Relaxed structures: HfZrPtS6

In HfZrPtS6, every Hf atom was replaced by Ti or V. Each began in the structure of HfZrPtS6, and the atoms and the lattice relaxed within its symmetry.

HfZrPtS6 (P3m1), relaxed in rVV10:
{"group": "P3m1", "cell": {"a": 3.657, "c": 16.856}, "sites": [["Hf", "1a", 0, 0, 0.3262], ["Pt", "1a", 0, 0, 0.9998], ["S", "1b", "1/3", "2/3", 0.0725], ["S", "1b", "1/3", "2/3", 0.4128], ["S", "1b", "1/3", "2/3", 0.762], ["S", "1c", "2/3", "1/3", 0.2395], ["S", "1c", "2/3", "1/3", 0.5861], ["S", "1c", "2/3", "1/3", 0.9272], ["Zr", "1a", 0, 0, 0.6739]]}

VZrPtS6 (P3m1), spin-polarized, unstable to distortion according to a learned potential, relaxed in r2SCAN+D3(BJ):
{"group": "P3m1", "cell": {"a": 3.518, "c": 16.421}, "sites": [["Pt", "1a", 0, 0, 0.0087], ["S", "1b", "1/3", "2/3", 0.0839], ["S", "1b", "1/3", "2/3", 0.4033], ["S", "1b", "1/3", "2/3", 0.7599], ["S", "1c", "2/3", "1/3", 0.2438], ["S", "1c", "2/3", "1/3", 0.5759], ["S", "1c", "2/3", "1/3", 0.9327], ["V", "1a", 0, 0, 0.324], ["Zr", "1a", 0, 0, 0.6678]]}

VZrPtS6 (P3m1), spin-polarized, unstable to distortion according to a learned potential, relaxed in HSE06+D3(BJ):
{"group": "P3m1", "cell": {"a": 3.484, "c": 15.922}, "sites": [["Pt", "1a", 0, 0, 0.0065], ["S", "1b", "1/3", "2/3", 0.0835], ["S", "1b", "1/3", "2/3", 0.4057], ["S", "1b", "1/3", "2/3", 0.7644], ["S", "1c", "2/3", "1/3", 0.2424], ["S", "1c", "2/3", "1/3", 0.5749], ["S", "1c", "2/3", "1/3", 0.9291], ["V", "1a", 0, 0, 0.3241], ["Zr", "1a", 0, 0, 0.6695]]}

VZrPtS6 (P3m1), held on the lattice of HfZrPtS6, spin-polarized, relaxed in rVV10:
{"group": "P3m1", "cell": {"a": 3.657, "c": 16.855}, "sites": [["Pt", "1a", 0, 0, 0.0096], ["S", "1b", "1/3", "2/3", 0.0825], ["S", "1b", "1/3", "2/3", 0.3986], ["S", "1b", "1/3", "2/3", 0.7564], ["S", "1c", "2/3", "1/3", 0.2459], ["S", "1c", "2/3", "1/3", 0.5798], ["S", "1c", "2/3", "1/3", 0.9362], ["V", "1a", 0, 0, 0.323], ["Zr", "1a", 0, 0, 0.668]]}

VZrPtS6 (P3m1), held on the lattice of HfZrPtS6, spin-polarized, relaxed in r2SCAN+D3(BJ):
{"group": "P3m1", "cell": {"a": 3.608, "c": 16.915}, "sites": [["Pt", "1a", 0, 0, 0.0117], ["S", "1b", "1/3", "2/3", 0.0824], ["S", "1b", "1/3", "2/3", 0.3963], ["S", "1b", "1/3", "2/3", 0.7542], ["S", "1c", "2/3", "1/3", 0.2464], ["S", "1c", "2/3", "1/3", 0.5797], ["S", "1c", "2/3", "1/3", 0.9405], ["V", "1a", 0, 0, 0.322], ["Zr", "1a", 0, 0, 0.6668]]}

VZrPtS6 (P3m1), held on the lattice of HfZrPtS6, spin-polarized, relaxed in HSE06+D3(BJ):
{"group": "P3m1", "cell": {"a": 3.571, "c": 16.263}, "sites": [["Pt", "1a", 0, 0, 0.0066], ["S", "1b", "1/3", "2/3", 0.0796], ["S", "1b", "1/3", "2/3", 0.4013], ["S", "1b", "1/3", "2/3", 0.761], ["S", "1c", "2/3", "1/3", 0.2453], ["S", "1c", "2/3", "1/3", 0.5795], ["S", "1c", "2/3", "1/3", 0.9333], ["V", "1a", 0, 0, 0.3233], ["Zr", "1a", 0, 0, 0.6702]]}
